Tetragonal K3O4Br from first principles

This crystal was built from Rb3O4F (C2/m) by replacing Rb by K, then replacing F by Br.

r2SCAN: meta-GGA DFT (our DFT code), gave the structure
HSE06: hybrid DFT (our DFT code), relaxed for itself
SevenNet-0: machine-learned potential, relaxed for itself
HSEsol: hybrid DFT (our DFT code), relaxed for itself

Computing times, on virtual CPUs of a shared AMD EPYC server
Method | k-points | One run
r2SCAN (our DFT code) | 9×9×9 | 59 s on 1 CPU
r2SCAN (our DFT code, second run) | 9×9×9 | 39 s on 1 CPU
r2SCAN-L (VASP) | 9×9×9 | not given
HSE06 (our DFT code) | 7×7×7 | 94 s on 6 CPUs
HSEsol (our DFT code) | 7×7×7 | 1.7 min on 6 CPUs
SevenNet-0 | n/a | under 1 s on 1 CPU
One run is the wall time to compute the 8-atom cell from scratch, at fixed geometry with those k-points, plus any analysis of its bands, orbitals and charges, which differs between methods.

A machine-learned potential finds that this structure, once disturbed, distorts and gains at least 27 meV per atom. The formation energy's elemental references include the Br2 molecule. HSE06 tends to make a metal's bands too wide and its moments too large, so a GGA is often nearer to measurement. HSEsol tends to make a metal's bands too wide and its moments too large, so a GGA is often nearer to measurement. HSEsol is HSE06's screened hybrid on PBEsol in place of PBE. The density of states is a broadened average over interpolated bands, and can be 20% or more from the value at the Fermi level itself.

Method | Formation energy (eV/atom) | Volume per atom (Å³) | Density of states at E_F (states/eV per atom) | Highest phonon at Γ (cm⁻¹)
r2SCAN | −1.056 | 22.37 | 1.60 | 1220
HSE06 | −0.785 | 23.06 | 1.24 | n/a
SevenNet-0 | −1.102 | 23.51 | n/a | 1179
HSEsol | n/a | 21.83 | 1.17 | 1301

It has no band gap in r2SCAN, and the states at the Fermi level are mainly O p. It has none in HSE06 or HSEsol either.

At 0 K, r2SCAN finds no imaginary vibration at the zone centre, though PBEsol in our DFT code finds a vibration that is very soft or unstable.

{"space_group": "I4/mmm (No. 139)", "abc_angstrom": [4.257, 4.257, 19.755], "angles": [90, 90, 90], "sites": [["O", "4e", 0, 0, 0.1367], ["O", "4e", 0, 0, 0.2041], ["Br", "2b", 0, 0, 0.5], ["K", "2a", 0, 0, 0], ["K", "4e", 0, 0, 0.3331]]}